Relaxed structures from a DFT study of B on N's site in InN (P63mc)

They can include metastable forms and reference structures, such as a clean host or a free molecule. Learned potentials proposed many of the starting structures, and made any amorphous part.

A periodic cell (BIn36N35, charge -2), relaxed in r2SCAN:
72
Lattice="10.6423 0 0 5.3212 9.2165 0 0 0 11.4437" pbc="T T T"
In 3.529 2.042 0
In 7.119 2.039 -0.001
In 5.331 5.133 0.015
In 7.098 8.237 0.003
In 14.192 8.232 -0.001
N 3.598 2.044 2.16
N 7.048 2.036 2.162
B 10.638 2.024 2.164
N 5.334 5.127 2.179
N 8.87 5.145 2.161
N 12.439 5.158 2.157
N 7.124 8.174 2.164
N 10.638 8.187 2.164
N 14.154 8.151 2.16
In 3.545 4.09 2.83
In 7.12 4.082 2.831
In 10.664 4.087 2.845
In 5.324 7.196 2.832
In 1.783 1.038 2.874
In 5.319 1.012 2.855
In 8.863 1.014 2.855
In 8.867 7.163 2.85
In 12.406 7.166 2.855
N 5.328 1.018 5.029
N 3.563 4.103 5.012
N 7.1 4.1 5.012
N 5.328 7.17 5.014
N 8.882 7.17 5.025
N 12.414 7.169 5.029
N 1.83 1.003 5.086
N 8.831 1 5.075
N 10.654 4.136 5.058
In 10.648 2.043 5.614
In 3.572 2.061 5.719
In 7.09 2.058 5.712
In 5.333 5.128 5.703
In 8.87 5.125 5.705
In 12.436 5.124 5.711
In 7.106 8.181 5.715
In 10.648 8.193 5.72
In 14.193 8.181 5.714
N 10.639 2.046 7.809
N 3.565 2.063 7.885
N 7.075 2.061 7.877
N 5.323 5.123 7.881
N 8.85 5.128 7.871
N 12.438 5.126 7.876
N 7.092 8.174 7.882
N 10.641 8.192 7.891
N 14.19 8.17 7.881
In 1.768 1.028 8.514
In 8.866 1.025 8.51
In 10.642 4.094 8.504
In 5.32 1.025 8.589
In 3.553 4.099 8.592
In 7.093 4.098 8.588
In 5.32 7.168 8.592
In 8.864 7.165 8.588
In 12.416 7.165 8.586
N 10.648 4.136 10.641
N 1.79 1.03 10.658
N 5.322 1.03 10.75
N 8.851 1.022 10.651
N 8.866 7.177 10.749
N 12.421 7.177 10.746
N 3.556 4.105 10.759
N 7.1 4.101 10.755
N 5.325 7.181 10.759
In 10.638 2.075 11.423
In 8.897 5.117 11.441
In 12.401 5.119 11.437
In 10.644 8.197 11.439

A periodic cell (BIn36N35, atomic moments summing to 1.4 μB), relaxed in r2SCAN:
72
Lattice="10.6423 0 0 5.3212 9.2165 0 0 0 11.4437" pbc="T T T"
N 3.569 2.053 2.146
B 10.634 2.07 2.148
N 7.115 8.15 2.145
N 7.064 2.067 2.15
N 5.3 5.125 2.165
N 12.394 5.131 2.166
N 8.842 5.157 2.156
N 10.649 8.2 2.157
N 14.177 8.192 2.161
In 1.825 0.972 2.825
In 3.524 4.101 2.844
In 7.087 4.118 2.843
In 5.321 7.177 2.838
In 5.319 1.019 2.856
In 8.788 1.009 2.9
In 10.594 4.146 2.916
In 8.886 7.174 2.861
In 12.406 7.169 2.858
N 1.788 1.023 5.009
N 5.327 1.032 5.02
N 3.545 4.11 5.013
N 7.095 4.112 5.014
N 5.323 7.169 5.007
N 8.881 7.185 5.029
N 12.42 7.184 5.024
N 8.851 1.023 5.066
N 10.641 4.15 5.089
In 3.557 2.066 5.697
In 7.083 2.076 5.723
In 10.649 2.069 5.668
In 5.319 5.126 5.711
In 8.85 5.145 5.737
In 12.433 5.144 5.731
In 7.093 8.189 5.699
In 10.651 8.205 5.724
In 14.2 8.183 5.721
N 10.653 2.042 7.846
N 3.567 2.058 7.862
N 7.091 2.061 7.887
N 5.321 5.121 7.882
N 8.861 5.124 7.9
N 12.427 5.128 7.897
N 7.1 8.171 7.862
N 10.652 8.195 7.89
N 14.195 8.18 7.885
In 1.793 1.012 8.506
In 8.873 1.023 8.523
In 10.645 4.091 8.534
In 5.326 1.026 8.575
In 3.551 4.096 8.581
In 7.091 4.104 8.59
In 5.327 7.165 8.58
In 8.877 7.172 8.578
In 12.421 7.17 8.591
N 1.837 0.988 10.66
N 5.345 1.026 10.742
N 8.871 1.014 10.691
N 10.651 4.074 10.707
N 5.329 7.172 10.75
N 8.892 7.155 10.742
N 3.55 4.097 10.751
N 7.101 4.103 10.757
N 12.427 7.159 10.759
In 10.694 1.993 11.335
In 3.562 2.043 11.416
In 7.122 2.051 11.422
In 5.324 5.123 11.441
In 8.893 5.107 11.436
In 12.405 5.105 11.437
In 7.118 8.183 11.422
In 10.655 8.195 11.43
In 14.198 8.202 11.431

A periodic cell (BIn36N35, charge +2), relaxed in r2SCAN:
72
Lattice="10.6423 0 0 5.3212 9.2165 0 0 0 11.4437" pbc="T T T"
N 7.105 2.084 1.975
N 14.23 8.186 1.985
N 3.575 2.068 2.132
N 5.346 5.131 2.132
N 8.887 5.128 2.136
N 12.453 5.133 2.132
N 7.113 8.203 2.139
N 10.663 8.202 2.129
In 9.029 1.117 2.205
In 1.834 1.016 2.792
In 5.392 1.033 2.78
In 3.584 4.115 2.829
In 7.112 4.083 2.789
In 10.668 4.163 2.801
In 5.322 7.186 2.789
In 8.899 7.185 2.836
In 12.462 7.223 2.782
B 9.043 1.165 4.39
N 1.773 1.036 4.948
N 5.344 1.03 4.953
N 3.563 4.105 4.988
N 7.117 4.099 4.966
N 10.654 4.096 4.956
N 5.334 7.183 4.965
N 8.882 7.178 4.993
N 12.433 7.186 4.955
In 3.57 2.053 5.645
In 5.344 5.134 5.649
N 8.86 1.012 5.668
In 8.879 5.133 5.678
In 12.434 5.142 5.652
In 7.107 8.197 5.671
In 10.657 8.202 5.668
In 6.91 2.17 5.83
In 14.204 7.974 5.825
In 10.881 2.187 5.871
N 3.539 2.046 7.812
N 5.328 5.121 7.812
N 8.887 5.119 7.841
N 12.414 5.11 7.818
N 7.104 8.203 7.833
N 10.647 8.192 7.826
N 14.195 8.143 7.949
N 7.056 2.073 7.951
N 10.685 2.071 7.967
In 8.867 1.02 8.48
In 3.556 4.098 8.508
In 8.876 7.172 8.526
In 1.814 1.005 8.586
In 5.279 1.003 8.55
In 7.098 4.147 8.557
In 10.651 4.136 8.592
In 5.367 7.144 8.555
In 12.381 7.141 8.553
N 5.293 1.01 10.7
N 8.867 1.023 10.685
N 3.567 4.105 10.683
N 7.111 4.146 10.703
N 12.391 7.15 10.703
N 5.372 7.157 10.703
N 8.885 7.176 10.698
N 1.798 1.024 10.752
N 10.657 4.112 10.761
In 7.055 2.082 11.253
In 10.662 2.054 11.32
In 14.199 8.141 11.258
In 3.567 2.076 11.403
In 5.331 5.126 11.407
In 8.874 5.146 11.411
In 12.452 5.123 11.404
In 7.122 8.182 11.412
In 10.646 8.195 11.406

A periodic cell (BIn36N35, charge -1, atomic moments summing to 0.7 μB), relaxed in r2SCAN:
72
Lattice="10.6423 0 0 5.3212 9.2165 0 0 0 11.4437" pbc="T T T"
In 5.323 5.124 0.006
B 10.65 2.043 2.131
N 8.844 5.163 2.148
N 7.12 8.138 2.15
N 3.541 2.021 2.165
N 7.094 2.041 2.162
N 5.303 5.101 2.173
N 12.402 5.136 2.158
N 10.655 8.202 2.159
N 14.181 8.175 2.158
In 3.516 4.077 2.833
In 7.104 4.099 2.831
In 5.327 7.162 2.832
In 1.762 0.955 2.887
In 5.321 1.024 2.852
In 8.848 0.991 2.921
In 10.6 4.114 2.856
In 8.888 7.175 2.856
In 12.413 7.166 2.853
N 5.335 1.027 5.019
N 3.555 4.1 5.005
N 7.097 4.105 5.005
N 5.329 7.163 5.007
N 8.89 7.179 5.025
N 12.422 7.179 5.02
N 1.819 1 5.074
N 8.846 1.008 5.093
N 10.648 4.138 5.05
In 10.659 2.056 5.639
In 3.571 2.06 5.715
In 7.087 2.071 5.725
In 5.324 5.12 5.707
In 8.861 5.134 5.71
In 12.435 5.132 5.707
In 7.103 8.17 5.723
In 10.656 8.202 5.724
In 14.204 8.171 5.729
N 10.648 2.053 7.82
N 3.571 2.062 7.88
N 7.082 2.063 7.887
N 5.322 5.121 7.882
N 8.849 5.134 7.872
N 12.441 5.134 7.872
N 7.095 8.172 7.885
N 10.65 8.199 7.893
N 14.196 8.177 7.893
In 1.779 1.026 8.506
In 8.875 1.03 8.514
In 10.645 4.107 8.496
In 5.325 1.029 8.596
In 3.551 4.099 8.591
In 7.094 4.104 8.591
In 5.325 7.163 8.594
In 8.875 7.172 8.586
In 12.42 7.169 8.591
N 10.646 4.138 10.639
N 1.795 1.02 10.655
N 8.871 1.03 10.669
N 8.872 7.18 10.749
N 5.329 1.039 10.764
N 3.547 4.098 10.762
N 7.099 4.104 10.759
N 5.325 7.173 10.762
N 12.43 7.179 10.758
In 3.526 2.038 11.434
In 7.128 2.046 11.431
In 10.662 2.08 11.379
In 8.893 5.122 11.427
In 12.397 5.118 11.429
In 7.099 8.223 11.431
In 10.649 8.2 11.433
In 14.2 8.229 11.432

A periodic cell (BIn36N35, charge +1, atomic moments summing to 2 μB), relaxed in r2SCAN:
72
Lattice="10.6423 0 0 5.3212 9.2165 0 0 0 11.4437" pbc="T T T"
B 10.641 2.043 2.148
N 3.573 2.055 2.149
N 7.075 2.054 2.148
N 8.86 5.136 2.148
N 12.439 5.134 2.143
N 14.186 8.169 2.148
N 5.326 5.122 2.158
N 7.105 8.178 2.152
N 10.645 8.192 2.155
In 7.097 4.103 2.848
In 5.33 7.167 2.847
In 1.872 0.971 2.901
In 5.324 1.011 2.859
In 8.776 0.968 2.897
In 3.558 4.101 2.851
In 10.647 4.211 2.893
In 8.877 7.173 2.856
In 12.408 7.172 2.856
N 5.324 1.026 5.02
N 3.551 4.1 5.015
N 7.095 4.103 5.014
N 5.326 7.167 5.013
N 8.877 7.176 5.021
N 12.415 7.174 5.018
N 1.792 1.016 5.058
N 8.853 1.015 5.056
N 10.643 4.117 5.051
In 3.566 2.065 5.723
In 7.082 2.068 5.723
In 10.644 2.05 5.694
In 5.323 5.123 5.712
In 8.852 5.133 5.721
In 12.437 5.132 5.721
In 7.095 8.173 5.722
In 10.647 8.199 5.72
In 14.197 8.172 5.721
N 10.643 2.049 7.869
N 3.556 2.054 7.886
N 7.085 2.058 7.886
N 5.322 5.12 7.88
N 8.859 5.128 7.885
N 12.426 5.126 7.883
N 7.096 8.181 7.884
N 10.644 8.194 7.885
N 14.194 8.179 7.882
In 1.782 1.019 8.529
In 8.861 1.018 8.525
In 10.642 4.106 8.526
In 5.322 1.022 8.577
In 3.553 4.099 8.577
In 7.091 4.102 8.581
In 5.324 7.163 8.58
In 8.874 7.173 8.578
In 12.415 7.171 8.576
N 1.795 1.018 10.705
N 5.328 1.026 10.745
N 8.856 1.017 10.7
N 3.556 4.097 10.745
N 7.102 4.101 10.749
N 10.648 4.125 10.701
N 5.33 7.171 10.748
N 8.878 7.175 10.745
N 12.423 7.172 10.744
In 10.645 2.056 11.282
In 3.553 2.05 11.419
In 7.102 2.052 11.418
In 5.327 5.123 11.434
In 8.875 5.127 11.423
In 12.425 5.123 11.415
In 7.103 8.197 11.426
In 10.651 8.196 11.428
In 14.198 8.195 11.418

A periodic cell (BIn36N35, charge +2), relaxed in r2SCAN:
72
Lattice="10.6423 0 0 5.3212 9.2165 0 0 0 11.4437" pbc="T T T"
In 8.815 5.132 0.007
In 7.056 8.182 0.007
In 14.149 8.159 0.001
N 4.132 2.318 1.908
N 5.336 5.14 2.137
N 10.595 8.189 2.146
B 2.94 1.919 2.227
N 7.212 2.042 2.162
N 8.836 5.148 2.174
N 12.385 5.087 2.153
N 6.995 8.181 2.177
N 14.132 8.163 2.174
In 5.555 0.93 2.921
In 8.917 1 2.865
In 7.075 4.093 2.861
In 10.59 4.194 2.91
In 3.575 4.316 2.942
In 5.264 7.135 2.871
In 8.8 7.222 2.877
In 12.351 7.157 2.858
In 1.184 0.913 2.977
N 5.265 1.012 5.034
N 8.806 1.006 5.033
N 7.046 4.087 5.019
N 10.579 4.068 5.039
N 5.255 7.142 5.03
N 12.356 7.147 5.016
N 8.806 7.165 5.031
N 1.633 0.996 5.093
N 3.495 4.083 5.056
In 3.458 2.013 5.686
In 7.05 2.055 5.726
In 5.293 5.109 5.741
In 8.804 5.122 5.73
In 12.35 5.114 5.735
In 7.025 8.15 5.739
In 10.586 8.164 5.725
In 14.13 8.171 5.717
In 10.532 2.047 5.817
N 3.495 2.027 7.878
N 7.064 2.043 7.881
N 5.288 5.113 7.891
N 8.819 5.109 7.898
N 12.339 5.107 7.89
N 7.04 8.166 7.897
N 10.589 8.156 7.879
N 14.133 8.171 7.884
N 10.573 2.042 7.962
In 1.715 0.991 8.536
In 5.302 0.99 8.496
In 3.496 4.11 8.5
In 8.8 0.987 8.589
In 7.049 4.083 8.585
In 10.577 4.096 8.605
In 5.263 7.157 8.584
In 8.813 7.154 8.583
In 12.363 7.154 8.579
N 1.765 1.019 10.742
N 5.351 0.989 10.671
N 3.517 4.137 10.675
N 5.287 7.172 10.749
N 8.837 0.996 10.771
N 7.064 4.085 10.755
N 10.6 4.086 10.806
N 8.826 7.17 10.757
N 12.374 7.152 10.752
In 3.594 2.071 11.109
In 10.614 2.02 11.301
In 7.07 2.046 11.435
In 5.294 5.121 11.413
In 12.395 5.112 11.416
In 10.604 8.185 11.416

A periodic cell (BIn70N69, charge +2), relaxed in r2SCAN:
140
Lattice="10.6423 6.1444 -5.7219 3.5474 12.2887 5.7219 12.4161 -3.0722 5.7219" pbc="T T T"
N 8.894 5.127 -3.695
N 12.394 5.141 -3.558
In 7.127 4.142 -2.905
In 10.617 4.109 -2.887
In 12.444 7.158 -2.879
B 9.034 7.298 -1.296
N 1.775 1.027 -0.708
N 7.098 4.098 -0.725
N 10.642 4.096 -0.71
N 14.172 4.104 -0.699
N 17.7 4.079 -0.745
N 12.421 7.18 -0.72
N 15.976 7.162 -0.709
N 10.659 10.241 -0.715
N 14.188 10.238 -0.702
N 12.419 13.325 -0.708
In 19.447 5.147 -0.144
In 7.077 2.031 -0.033
In 10.666 2.026 -0.024
In 14.196 2.049 -0.015
In 3.552 2.058 -0.033
In 5.328 5.124 -0.012
In 12.41 5.117 0.001
In 15.955 5.115 -0.015
N 8.854 7.151 -0.022
In 14.236 8.197 -0.007
In 17.741 8.192 0
In 8.862 11.262 0.002
In 12.447 11.304 -0.004
In 15.96 11.262 0.018
In 14.193 14.341 0.002
In 8.865 4.885 0.146
In 6.889 8.306 0.147
In 10.879 8.328 0.192
N 19.523 5.143 2.019
N 3.527 2.056 2.147
N 7.073 2.058 2.137
N 10.653 2.055 2.146
N 17.754 2.058 2.144
N 1.774 5.099 2.147
N 5.298 -1.017 2.164
N 14.197 2.049 2.157
In 21.462 4.204 2.241
N 5.324 5.121 2.157
N 12.42 5.127 2.165
N 15.992 5.117 2.157
N 14.193 8.188 2.159
N 17.747 8.187 2.167
N 21.291 8.163 2.161
N 8.877 11.267 2.166
N 12.415 11.271 2.16
N 15.955 11.261 2.178
N 19.513 11.257 2.16
N 14.19 14.35 2.169
N 17.732 14.342 2.159
N 10.656 14.366 2.159
N 8.87 5.076 2.262
N 7.058 8.216 2.262
N 10.683 8.216 2.287
In 5.321 1.019 2.846
In 8.863 1.048 2.814
In 12.423 1.025 2.829
In 15.98 1.034 2.835
In 14.209 4.096 2.835
In 17.791 4.103 2.815
In 19.507 7.14 2.834
In 8.863 7.165 2.838
In 23.065 7.207 2.85
In 17.737 10.241 2.846
In 8.878 13.332 2.835
In 15.964 13.313 2.847
In 19.503 13.308 2.849
In 3.557 4.1 2.854
In 7.066 4.078 2.901
In 10.675 4.078 2.898
In 5.292 7.152 2.902
In 12.458 7.15 2.92
In 15.973 7.165 2.851
In 14.186 10.238 2.863
In 21.276 10.235 2.854
In 7.096 10.278 2.898
In 10.647 10.287 2.918
In 12.419 13.324 2.853
In 17.729 16.381 2.854
N 10.629 -2.057 5.014
N 12.422 1.02 5.018
N 15.978 1.031 5.01
N 8.867 1.058 4.978
N 14.182 4.086 5.005
N 17.741 4.096 4.996
N 8.864 7.164 5.011
N 15.97 7.165 5.023
N 19.512 7.166 5.01
N 3.575 10.22 4.98
N 14.19 10.239 5.032
N 21.285 10.221 5.022
N 17.744 10.252 5.014
N 8.857 13.309 5.005
N 12.419 13.318 5.024
N 15.978 13.31 5.014
N 19.511 13.312 5.019
N 23.028 13.288 4.98
N 7.083 4.093 5.054
N 10.649 4.085 5.053
N 5.314 7.158 5.054
N 12.43 7.158 5.068
N 7.09 10.249 5.052
N 10.642 10.254 5.067
In 12.429 -1.02 5.646
In 24.825 14.269 5.583
In 10.639 2.038 5.706
In 14.203 2.047 5.689
In 8.868 5.122 5.711
In 12.42 5.106 5.728
In 15.94 5.112 5.688
In 7.097 8.19 5.711
In 10.634 8.186 5.702
In 14.201 8.195 5.728
In 17.73 8.222 5.697
In 5.311 11.265 5.707
In 8.859 11.274 5.726
In 12.425 11.272 5.727
In 15.969 11.267 5.703
In 19.516 11.269 5.707
In 23.051 11.26 5.708
In 21.283 14.336 5.692
N 12.412 5.095 7.887
N 15.962 5.096 7.859
N 10.628 8.183 7.866
N 14.192 8.182 7.898
N 17.747 8.197 7.867
N 12.409 11.272 7.898
N 15.964 11.265 7.879
N 19.515 11.273 7.878
In 12.396 7.154 8.537
In 15.982 7.151 8.537
In 10.621 10.229 8.534
In 14.19 10.24 8.542
In 17.742 10.246 8.55
In 14.187 4.098 8.57

A periodic cell (BIn70N69, charge +2), relaxed in r2SCAN:
140
Lattice="10.6423 6.1444 -5.7219 3.5474 12.2887 5.7219 12.4161 -3.0722 5.7219" pbc="T T T"
N 8.865 5.111 -3.566
N 12.32 5.089 -3.55
B 13.58 8.088 -3.503
In 10.588 4.001 -2.868
In 7.092 4.091 -2.879
In 8.876 7.156 -2.868
In 11.801 7.054 -2.785
N 1.805 1.021 -0.724
N 7.103 4.092 -0.708
N 10.635 4.079 -0.702
N 14.188 4.118 -0.701
N 17.748 4.11 -0.717
N 12.324 7.149 -0.674
N 8.858 7.169 -0.697
N 15.965 7.178 -0.714
N 10.654 10.221 -0.704
N 14.207 10.244 -0.706
N 12.428 13.294 -0.729
In 3.635 2.083 -0.353
In 14.151 8.172 -0.068
In 7.136 2.049 -0.021
In 10.66 2.036 -0.006
In 14.196 2.062 -0.036
In 5.352 5.147 -0.029
In 8.874 5.116 -0.008
In 12.402 5.097 0.007
In 15.97 5.118 -0.011
In 19.516 5.123 -0.021
In 7.093 8.207 -0.009
In 17.751 8.203 -0.001
In 8.865 11.264 -0.022
In 12.427 11.264 0.004
In 15.996 11.27 0.01
In 14.197 14.325 -0.026
In 10.595 8.198 0.074
N 4.124 2.346 1.899
N 5.32 -1.022 2.149
N 7.22 2.062 2.146
N 14.204 2.072 2.138
N 17.771 2.072 2.128
N 1.786 5.116 2.134
N 19.558 5.118 2.149
N 5.409 5.22 2.138
N 14.192 8.187 2.106
N 8.891 11.255 2.139
N 10.687 14.345 2.129
N 14.19 14.278 2.138
N 10.7 2.058 2.165
N 8.893 5.133 2.157
N 12.427 5.125 2.167
N 15.986 5.126 2.151
N 7.136 8.234 2.156
N 10.641 8.195 2.212
N 17.752 8.193 2.159
N 21.31 8.172 2.155
N 12.421 11.24 2.156
N 15.978 11.258 2.168
N 19.514 11.264 2.165
N 17.736 14.375 2.177
In 12.458 1.031 2.829
In 15.989 1.072 2.772
In 7.129 4.107 2.845
In 14.205 4.113 2.842
In 17.76 4.108 2.838
In 12.431 7.172 2.848
In 15.964 7.177 2.829
In 19.514 7.164 2.848
In 14.203 10.225 2.84
In 21.285 10.25 2.85
In 8.93 13.3 2.776
In 19.506 13.321 2.849
In 5.575 0.953 2.89
In 8.957 1.017 2.854
In 10.656 4.104 2.855
In 3.638 4.375 2.907
In 5.37 7.25 2.857
In 8.867 7.168 2.877
In 23.078 7.24 2.888
In 10.65 10.241 2.874
In 17.748 10.239 2.863
In 7.112 10.266 2.855
In 12.424 13.281 2.851
In 15.98 13.308 2.85
In 17.705 16.435 2.86
N 15.991 1.085 4.949
N 10.655 -2.06 5.021
N 8.883 1.023 5.025
N 12.437 1.017 5.039
N 7.104 4.092 5.011
N 10.647 4.09 5.024
N 14.198 4.1 5.014
N 17.748 4.114 5.003
N 5.337 7.168 5.022
N 8.865 7.167 5.04
N 12.425 7.168 5.015
N 15.966 7.171 4.998
N 19.518 7.171 5.006
N 3.555 10.235 5.011
N 10.652 10.238 5.036
N 14.202 10.234 5.011
N 17.751 10.242 5.035
N 21.299 10.238 5.019
N 7.095 10.255 5.029
N 8.944 13.287 4.952
N 12.443 13.299 5.017
N 15.978 13.31 5.018
N 19.523 13.318 5.024
N 23.072 13.312 4.999
In 12.433 -1.041 5.565
In 10.648 2.053 5.706
In 14.218 2.062 5.678
In 8.873 5.119 5.717
In 12.419 5.124 5.697
In 15.973 5.13 5.694
In 7.101 8.205 5.731
In 10.648 8.185 5.706
In 14.197 8.189 5.7
In 17.739 8.186 5.693
In 5.317 11.254 5.724
In 8.878 11.261 5.698
In 12.431 11.257 5.71
In 15.969 11.265 5.702
In 19.525 11.271 5.709
In 23.08 11.267 5.684
In 21.305 14.346 5.682
In 24.839 14.314 5.709
N 12.412 5.116 7.866
N 15.975 5.121 7.867
N 10.644 8.182 7.875
N 14.196 8.185 7.871
N 17.744 8.18 7.866
N 12.427 11.261 7.886
N 15.968 11.267 7.888
N 19.537 11.271 7.903
In 14.192 10.224 8.547
In 17.744 10.223 8.505
In 14.188 4.135 8.553
In 12.419 7.166 8.555
In 15.967 7.17 8.564
In 10.653 10.218 8.557

A periodic cell (BIn36N35, charge +2), relaxed in HSE06:
72
Lattice="10.6423 0 0 5.3212 9.2165 0 0 0 11.4437" pbc="T T T"
In 8.823 5.127 0.006
In 7.054 8.184 0.012
In 14.155 8.163 0.004
N 4.098 2.316 1.908
N 5.334 5.132 2.147
B 2.92 1.908 2.234
N 7.212 2.031 2.167
N 8.838 5.141 2.175
N 12.374 5.091 2.155
N 6.99 8.17 2.179
N 10.59 8.188 2.152
N 14.132 8.166 2.175
In 5.538 0.937 2.909
In 8.933 1.002 2.88
In 7.08 4.083 2.864
In 10.59 4.244 2.944
In 3.565 4.317 2.934
In 5.259 7.131 2.87
In 8.79 7.22 2.875
In 12.357 7.169 2.854
In 1.163 0.889 2.994
N 5.265 1.012 5.022
N 3.494 4.083 5.044
N 7.048 4.087 5.022
N 5.253 7.141 5.031
N 12.354 7.149 5.013
N 8.806 7.163 5.03
N 1.637 0.989 5.107
N 8.802 1.006 5.051
N 10.581 4.081 5.058
In 3.464 2.014 5.684
In 7.044 2.054 5.726
In 5.292 5.107 5.74
In 8.796 5.127 5.742
In 12.362 5.121 5.742
In 7.023 8.144 5.748
In 10.583 8.167 5.722
In 14.129 8.169 5.723
In 10.537 2.046 5.805
N 3.504 2.032 7.874
N 7.057 2.045 7.881
N 5.29 5.111 7.89
N 8.814 5.113 7.904
N 12.353 5.114 7.891
N 7.042 8.156 7.902
N 10.591 8.158 7.878
N 14.136 8.163 7.887
N 10.578 2.044 7.962
In 1.73 0.985 8.51
In 5.304 0.99 8.508
In 3.502 4.11 8.511
In 8.793 0.983 8.562
In 7.049 4.081 8.593
In 10.583 4.11 8.577
In 5.265 7.151 8.591
In 8.817 7.157 8.595
In 12.364 7.158 8.585
N 1.773 1.014 10.722
N 5.352 0.993 10.682
N 8.839 0.994 10.748
N 3.52 4.135 10.684
N 7.069 4.084 10.763
N 10.605 4.091 10.78
N 5.289 7.169 10.755
N 8.827 7.169 10.768
N 12.377 7.154 10.757
In 3.593 2.071 11.106
In 10.619 2.023 11.197
In 7.083 2.045 11.438
In 5.299 5.12 11.421
In 12.393 5.112 11.415
In 10.607 8.184 11.421

A periodic cell (BIn36N35, charge +1, net moment 1 μB), relaxed in HSE06:
72
Lattice="10.6423 0 0 5.3212 9.2165 0 0 0 11.4437" pbc="T T T"
N 7.11 2.085 1.98
N 14.224 8.184 1.985
N 3.569 2.065 2.132
N 5.343 5.13 2.132
N 8.889 5.13 2.131
N 12.435 5.133 2.132
N 7.109 8.206 2.135
N 10.664 8.208 2.13
In 9.034 1.117 2.201
In 1.846 1.005 2.807
In 5.393 1.04 2.781
In 3.571 4.118 2.82
In 7.116 4.089 2.787
In 10.659 4.148 2.81
In 5.319 7.187 2.787
In 8.896 7.181 2.824
In 12.461 7.217 2.782
B 9.041 1.146 4.389
N 1.784 1.037 4.96
N 5.344 1.035 4.958
N 3.563 4.11 4.983
N 7.12 4.102 4.967
N 10.658 4.104 4.969
N 5.337 7.183 4.966
N 8.885 7.18 4.984
N 12.433 7.185 4.96
N 8.864 1.012 5.663
In 3.576 2.063 5.657
In 5.346 5.133 5.653
In 8.88 5.138 5.682
In 12.436 5.142 5.663
In 7.111 8.194 5.676
In 10.658 8.203 5.672
In 6.914 2.174 5.824
In 14.206 7.971 5.821
In 10.882 2.191 5.861
N 3.547 2.052 7.821
N 5.328 5.122 7.815
N 8.885 5.125 7.843
N 12.42 5.114 7.828
N 7.107 8.201 7.835
N 10.649 8.196 7.829
N 7.06 2.075 7.937
N 14.197 8.143 7.937
N 10.687 2.068 7.958
In 8.865 1.016 8.483
In 3.558 4.101 8.523
In 8.879 7.174 8.532
In 1.82 1.004 8.579
In 5.286 1.005 8.551
In 7.099 4.146 8.553
In 10.651 4.138 8.579
In 5.367 7.144 8.552
In 12.383 7.144 8.553
N 1.793 1.026 10.742
N 5.293 1.015 10.699
N 8.862 1.017 10.678
N 3.562 4.106 10.696
N 7.107 4.142 10.698
N 10.652 4.099 10.742
N 12.39 7.149 10.701
N 5.368 7.158 10.698
N 8.882 7.176 10.703
In 10.656 2.046 11.319
In 7.057 2.082 11.262
In 14.199 8.139 11.268
In 3.562 2.072 11.401
In 5.331 5.127 11.408
In 8.877 5.14 11.405
In 12.439 5.12 11.405
In 7.116 8.187 11.407
In 10.646 8.195 11.403

A periodic cell (BIn36N35, charge -2), relaxed in HSE06:
72
Lattice="10.6423 0 0 5.3212 9.2165 0 0 0 11.4437" pbc="T T T"
In 3.532 2.043 -0.001
In 5.331 5.131 0.013
In 7.099 8.233 0.003
In 14.194 8.228 -0.001
N 3.598 2.044 2.159
N 7.044 2.038 2.159
B 10.635 2.027 2.164
N 5.331 5.125 2.175
N 8.865 5.152 2.159
N 12.437 5.159 2.156
N 14.155 8.15 2.158
N 7.125 8.166 2.162
N 10.64 8.189 2.164
In 3.54 4.09 2.827
In 7.119 4.083 2.827
In 10.657 4.088 2.849
In 5.323 7.195 2.829
In 1.78 1.033 2.868
In 5.319 1.016 2.854
In 8.86 1.015 2.857
In 8.868 7.164 2.85
In 12.409 7.165 2.854
N 5.328 1.02 5.03
N 3.561 4.103 5.011
N 7.1 4.1 5.011
N 5.328 7.17 5.012
N 8.881 7.172 5.027
N 12.416 7.171 5.029
N 1.827 1.004 5.085
N 8.832 1.001 5.08
N 10.653 4.14 5.068
In 10.648 2.047 5.617
In 3.568 2.06 5.718
In 7.091 2.056 5.712
In 5.331 5.127 5.7
In 8.87 5.127 5.707
In 12.434 5.127 5.712
In 7.104 8.184 5.714
In 10.648 8.195 5.72
In 14.194 8.183 5.715
N 10.64 2.047 7.816
N 3.566 2.062 7.883
N 7.075 2.06 7.878
N 5.323 5.122 7.879
N 8.85 5.128 7.873
N 12.437 5.127 7.877
N 7.093 8.172 7.88
N 10.642 8.192 7.891
N 14.19 8.17 7.881
In 1.771 1.026 8.517
In 8.866 1.024 8.516
In 10.642 4.095 8.512
In 5.32 1.025 8.59
In 3.553 4.099 8.589
In 7.093 4.097 8.586
In 5.321 7.167 8.589
In 8.865 7.166 8.589
In 12.416 7.165 8.588
N 10.649 4.136 10.648
N 1.801 1.023 10.656
N 5.324 1.029 10.749
N 8.847 1.018 10.653
N 8.869 7.177 10.748
N 12.421 7.176 10.747
N 3.557 4.105 10.755
N 7.101 4.102 10.752
N 5.326 7.178 10.755
In 7.12 2.041 11.442
In 10.644 2.067 11.422
In 8.896 5.117 11.441
In 12.402 5.118 11.438
In 10.646 8.198 11.439
